Crystal record: Zr6SiAs2 (P-62m)

Zr6SiAs2 was built from Zr6SiSb2 (P-62m) by replacing Sb by As.

How was it computed?
We optimised the atoms and lattice with plane-wave r2SCAN, keeping the symmetry. For comparison we relaxed it with the hybrid HSE06, PBEsol and the machine-learned potential PET-OMAD-S.

Computing times, on virtual CPUs of a shared Intel Xeon server
Method | k-points | One run
r2SCAN | 5×5×9 | 2.1 min on 1 CPU
PBEsol | 5×5×9 | 67 s on 1 CPU
r2SCAN+D3(BJ)+SOC | 5×5×9 | 4.2 min on 2 CPUs
HSE06 | 5×5×9 | 2.7 min on 6 CPUs
PET-OMAD-S | n/a | under 1 s on 1 CPU
One run is the wall time to compute the 9-atom cell from scratch, at fixed geometry with those k-points, plus any analysis of its bands, orbitals and charges, which differs between methods.

HSE06 tends to make a metal's bands too wide and its moments too large, so a GGA is often nearer to measurement. The density of states is a broadened average over interpolated bands, and can be 20% or more from the value at the Fermi level itself.

Where are the atoms?
The crystal is hexagonal (P-62m). Its primitive cell in POSCAR format:
Zr6SiAs2
1.0
7.2996 0 0
-3.6498 6.3217 0
0 0 3.8712
Si Zr As
1 6 2
Direct
0 0 0
0.406 0 0
0.594 0.594 0
0 0.406 0
0.7494 0 0.5
0.2506 0.2506 0.5
0 0.7494 0.5
0.3333 0.6667 0.5
0.6667 0.3333 0.5

What does the calculation predict?
Property | r2SCAN | HSE06 | PBEsol | PET-OMAD-S
Formation energy (eV/atom) | −0.991 | −1.031 | −0.950 | −0.949
Volume per atom (Å³) | 19.85 | 19.63 | 19.28 | 19.28
Bulk modulus (GPa) | 134 | n/a | 138 | 121
Density of states at E_F (states/eV per atom) | 0.31 | 0.24 | 0.36 | n/a
Shear modulus (GPa) | 76 | n/a | 74 | 60
Debye temperature from elasticity (K) | 410 | n/a | 405 | 364
Highest phonon at Γ (cm⁻¹) | n/a | 443 | 433 | 427

It has no band gap in r2SCAN, and the states at the Fermi level are mainly Zr d. It has none in HSE06 either.

What is known of its stability?
At 0 K, PBEsol finds no imaginary vibration at the zone centre.